Computed properties of Pt2GeSi (P4/nmm)

Pt2GeSi was modelled from Ni2GeSi (Pmmn; itself made from NiSi by substitution) by replacing Ni by Pt.

r2SCAN: meta-GGA DFT (VASP), gave the structure
PBEsol: plane-wave DFT (Quantum ESPRESSO), relaxed for itself
PET-OMat-S: machine-learned potential, relaxed for itself
mBEEF: meta-GGA DFT (VASP), relaxed for itself

Computing times, on virtual CPUs of a shared Intel Xeon server
Method | k-points | One run
r2SCAN (VASP) | 12×12×4 | not given
PBEsol (Quantum ESPRESSO) | 12×12×4 | 87 s on 8 CPUs
rSCAN (VASP) | 12×12×4 | not given
mBEEF (VASP) | 12×12×4 | not given
HSE06 (VASP) | 10×10×4 | not given
PET-OMat-S | n/a | under 1 s on 1 CPU
One run is the wall time to compute the 8-atom cell from scratch, at fixed geometry with those k-points, plus any analysis of its bands, orbitals and charges, which differs between methods. HSE06 (VASP) takes its exact exchange from every second k-point along each axis.

mBEEF is a meta-GGA that was fitted to molecules, solids and adsorption together. The density of states is a broadened average over interpolated bands, and can be 20% or more from the value at the Fermi level itself.

The crystal is tetragonal (P4/nmm). Its primitive cell in extended XYZ format, in Å:
8
Lattice="3.4905 0 0 0 3.4905 0 0 0 10.0242" pbc="T T T"
Si 1.745 1.745 4.168
Si 0 0 5.856
Pt 0 0 3.47
Pt 1.745 1.745 1.714
Pt 0 0 8.31
Pt 1.745 1.745 6.554
Ge 0 0 0.868
Ge 1.745 1.745 9.157

At 0 K, PET-OMat-S finds no imaginary vibration in a supercell of 32 atoms.

Property | Method and value
Formation energy (eV/atom) | r2SCAN gives −0.499, PBEsol gives −0.556, PET-OMat-S gives −0.487, mBEEF gives −0.564
Volume per atom (Å³) | r2SCAN gives 15.27, PBEsol gives 14.96, PET-OMat-S gives 15.73, mBEEF gives 14.76
Bulk modulus (GPa) | PET-OMat-S gives 153
Density of states at E_F (states/eV per atom) | r2SCAN gives 0.18, PBEsol gives 0.18, mBEEF gives 0.17

It has no band gap in r2SCAN. It has none in HSE06 either.